Relaxed structures: Zr2TaSiC4

In Zr2TaSiC4, one Si atom in 4 was replaced by P or Ga. All runs used one cell of 32 atoms, in which the atoms and the lattice relaxed.

Zr2TaSiC4 (P3m1), relaxed in r2SCAN:
{"group": "P3m1", "cell": {"a": 3.406, "c": 11.395}, "sites": [["C", "1a", 0, 0, 0.7734], ["C", "1b", "1/3", "2/3", 0.2296], ["C", "1c", "2/3", "1/3", 0.501], ["C", "1c", "2/3", "1/3", 0.9906], ["Si", "1c", "2/3", "1/3", 0.8178], ["Ta", "1b", "1/3", "2/3", 0.0563], ["Zr", "1a", 0, 0, 0.5708], ["Zr", "1c", "2/3", "1/3", 0.3085]]}

Zr2TaSiC4 (P3m1), relaxed in PBEsol:
{"group": "P3m1", "cell": {"a": 3.38, "c": 11.353}, "sites": [["C", "1a", 0, 0, 0.2271], ["C", "1b", "1/3", "2/3", 0.7693], ["C", "1c", "2/3", "1/3", 0.0101], ["C", "1c", "2/3", "1/3", 0.499], ["Si", "1c", "2/3", "1/3", 0.1839], ["Ta", "1b", "1/3", "2/3", 0.9433], ["Zr", "1a", 0, 0, 0.4288], ["Zr", "1c", "2/3", "1/3", 0.6905]]}

Zr2TaSiC4 (P3m1), relaxed in r2SCAN+SOC:
{"group": "P3m1", "cell": {"a": 3.406, "c": 11.389}, "sites": [["C", "1a", 0, 0, 0.7735], ["C", "1b", "1/3", "2/3", 0.2295], ["C", "1c", "2/3", "1/3", 0.501], ["C", "1c", "2/3", "1/3", 0.9907], ["Si", "1c", "2/3", "1/3", 0.8178], ["Ta", "1b", "1/3", "2/3", 0.0562], ["Zr", "1a", 0, 0, 0.5708], ["Zr", "1c", "2/3", "1/3", 0.3084]]}

P substituting for Si in Zr2TaSiC4 (P3m1), 1 in 4, relaxed in r2SCAN:
{"group": "P3m1", "cell": {"a": 6.788, "c": 11.464}, "sites": [["C", "1a", 0, 0, 0.021], ["C", "1a", 0, 0, 0.5021], ["C", "1b", "1/3", "2/3", 0.7715], ["C", "1c", "2/3", "1/3", 0.2251], ["C", "3d", 0.1633, 0.3266, 0.2266], ["C", "3d", 0.3364, 0.1682, 0.7709], ["C", "3d", 0.5005, 0.001, 0.4986], ["C", "3d", 0.5013, 0.0025, 0.0085], ["P", "1a", 0, 0, 0.1799], ["Si", "3d", 0.5036, 0.0073, 0.1785], ["Ta", "1b", "1/3", "2/3", 0.9426], ["Ta", "3d", 0.328, 0.164, 0.9432], ["Zr", "1a", 0, 0, 0.6935], ["Zr", "1c", "2/3", "1/3", 0.4285], ["Zr", "3d", 0.1663, 0.3326, 0.431], ["Zr", "3d", 0.5004, 0.0008, 0.6908]]}

P substituting for Si in Zr2TaSiC4 (P3m1), 1 in 4, relaxed in PBEsol:
{"group": "P3m1", "cell": {"a": 6.731, "c": 11.426}, "sites": [["C", "1a", 0, 0, 0.0217], ["C", "1a", 0, 0, 0.5022], ["C", "1b", "1/3", "2/3", 0.7703], ["C", "1c", "2/3", "1/3", 0.2259], ["C", "3d", 0.1626, 0.3252, 0.2269], ["C", "3d", 0.336, 0.168, 0.77], ["C", "3d", 0.5004, 0.0009, 0.4988], ["C", "3d", 0.5011, 0.0021, 0.0094], ["P", "1a", 0, 0, 0.1812], ["Si", "3d", 0.5033, 0.0066, 0.1803], ["Ta", "1b", "1/3", "2/3", 0.9421], ["Ta", "3d", 0.3282, 0.1641, 0.9429], ["Zr", "1a", 0, 0, 0.6924], ["Zr", "1c", "2/3", "1/3", 0.428], ["Zr", "3d", 0.1663, 0.3326, 0.4302], ["Zr", "3d", 0.5004, 0.0007, 0.6897]]}

P substituting for Si in Zr2TaSiC4 (P3m1), 1 in 4, relaxed in r2SCAN+SOC:
{"group": "P3m1", "cell": {"a": 6.786, "c": 11.464}, "sites": [["C", "1a", 0, 0, 0.021], ["C", "1a", 0, 0, 0.5022], ["C", "1b", "1/3", "2/3", 0.7714], ["C", "1c", "2/3", "1/3", 0.225], ["C", "3d", 0.1633, 0.3265, 0.2266], ["C", "3d", 0.3365, 0.1682, 0.7709], ["C", "3d", 0.5005, 0.001, 0.4986], ["C", "3d", 0.5011, 0.0023, 0.0085], ["P", "1a", 0, 0, 0.1799], ["Si", "3d", 0.5036, 0.0072, 0.1784], ["Ta", "1b", "1/3", "2/3", 0.9425], ["Ta", "3d", 0.3283, 0.1641, 0.9432], ["Zr", "1a", 0, 0, 0.6937], ["Zr", "1c", "2/3", "1/3", 0.4284], ["Zr", "3d", 0.1663, 0.3325, 0.431], ["Zr", "3d", 0.5004, 0.0007, 0.6908]]}

Ga substituting for Si in Zr2TaSiC4 (P3m1), 1 in 4, relaxed in r2SCAN:
{"group": "P3m1", "cell": {"a": 6.882, "c": 11.28}, "sites": [["C", "1a", 0, 0, 0.4985], ["C", "1a", 0, 0, 0.9893], ["C", "1b", "1/3", "2/3", 0.7707], ["C", "1c", "2/3", "1/3", 0.2278], ["C", "3d", 0.0017, 0.5009, 0.008], ["C", "3d", 0.1762, 0.3524, 0.2288], ["C", "3d", 0.3365, 0.1682, 0.7682], ["C", "3d", 0.5004, 0.0009, 0.4992], ["Ga", "1a", 0, 0, 0.1907], ["Si", "3d", 0.009, 0.5045, 0.1846], ["Ta", "1b", "1/3", "2/3", 0.9458], ["Ta", "3d", 0.3363, 0.1682, 0.9438], ["Zr", "1a", 0, 0, 0.695], ["Zr", "1c", "2/3", "1/3", 0.4288], ["Zr", "3d", 0.0018, 0.5009, 0.692], ["Zr", "3d", 0.1673, 0.3345, 0.4292]]}

Ga substituting for Si in Zr2TaSiC4 (P3m1), 1 in 4, relaxed in PBEsol:
{"group": "P3m1", "cell": {"a": 6.832, "c": 11.234}, "sites": [["C", "1a", 0, 0, 0.4987], ["C", "1a", 0, 0, 0.9903], ["C", "1b", "1/3", "2/3", 0.7693], ["C", "1c", "2/3", "1/3", 0.228], ["C", "3d", 0.0018, 0.5009, 0.0088], ["C", "3d", 0.1758, 0.3516, 0.2293], ["C", "3d", 0.3363, 0.1682, 0.7674], ["C", "3d", 0.5004, 0.0007, 0.4987], ["Ga", "1a", 0, 0, 0.1923], ["Si", "3d", 0.0077, 0.5038, 0.1861], ["Ta", "1b", "1/3", "2/3", 0.9451], ["Ta", "3d", 0.3369, 0.1684, 0.9434], ["Zr", "1a", 0, 0, 0.6942], ["Zr", "1c", "2/3", "1/3", 0.4288], ["Zr", "3d", 0.0014, 0.5007, 0.691], ["Zr", "3d", 0.1672, 0.3344, 0.429]]}

Ga substituting for Si in Zr2TaSiC4 (P3m1), 1 in 4, relaxed in r2SCAN+SOC:
{"group": "P3m1", "cell": {"a": 6.88, "c": 11.28}, "sites": [["C", "1a", 0, 0, 0.4985], ["C", "1a", 0, 0, 0.9894], ["C", "1b", "1/3", "2/3", 0.7708], ["C", "1c", "2/3", "1/3", 0.2279], ["C", "3d", 0.0016, 0.5008, 0.008], ["C", "3d", 0.1762, 0.3523, 0.2288], ["C", "3d", 0.3365, 0.1683, 0.7682], ["C", "3d", 0.5004, 0.0009, 0.4992], ["Ga", "1a", 0, 0, 0.1907], ["Si", "3d", 0.009, 0.5045, 0.1846], ["Ta", "1b", "1/3", "2/3", 0.9458], ["Ta", "3d", 0.3363, 0.1681, 0.9437], ["Zr", "1a", 0, 0, 0.695], ["Zr", "1c", "2/3", "1/3", 0.4288], ["Zr", "3d", 0.0018, 0.5009, 0.692], ["Zr", "3d", 0.1673, 0.3345, 0.4292]]}
